Relaxed structures: Ga3AlO6

One point defect at a time was put into Ga3AlO6: O vacancy (site 4 of 6); Ga vacancy (site 1 of 3). The perfect cell has 30 atoms. Its lattice was held, and the atoms relaxed.

A neutral O vacancy (site 4 of 6) in Ga3AlO6 (Cm), 30-atom cell, relaxed in PBE (VASP):
29
Lattice="-1.3993 -3.0398 5.6683 -4.7554 -1.5199 -5.6553 6.1547 -4.5596 -0.013" pbc="T T T"
O 1.044 -4.556 -4.235
Ga -3.269 -3.063 -3.899
O -1.348 -3.048 -3.125
O 2.857 -6.053 -2.448
O -3.375 -4.562 -2.431
Al -1.527 -4.542 -1.755
Al -1.539 -1.658 -1.649
O 0.338 -7.581 -1.522
O 0.353 -4.553 -1.509
Ga 1.386 -6.062 -1.23
Ga -4.822 -4.568 -1.209
Ga 1.389 -3.051 -1.193
O 4.413 -4.556 -0.761
O -1.822 -6.038 -0.615
O -1.846 -3.097 -0.605
O 1.888 -6.039 0.56
O -4.315 -4.599 0.577
O 1.946 -3.04 0.578
Ga 4.768 -4.566 1.126
Ga -1.384 -6.053 1.21
Ga -1.721 -3.053 1.346
O -0.441 -1.568 1.433
O -0.416 -4.507 1.479
Ga 1.641 -7.601 1.732
Ga 1.501 -4.537 1.763
O 3.423 -4.548 2.509
O 1.458 -6.102 3.226
Al 3.227 -5.959 3.964
O -1.072 -4.587 4.157
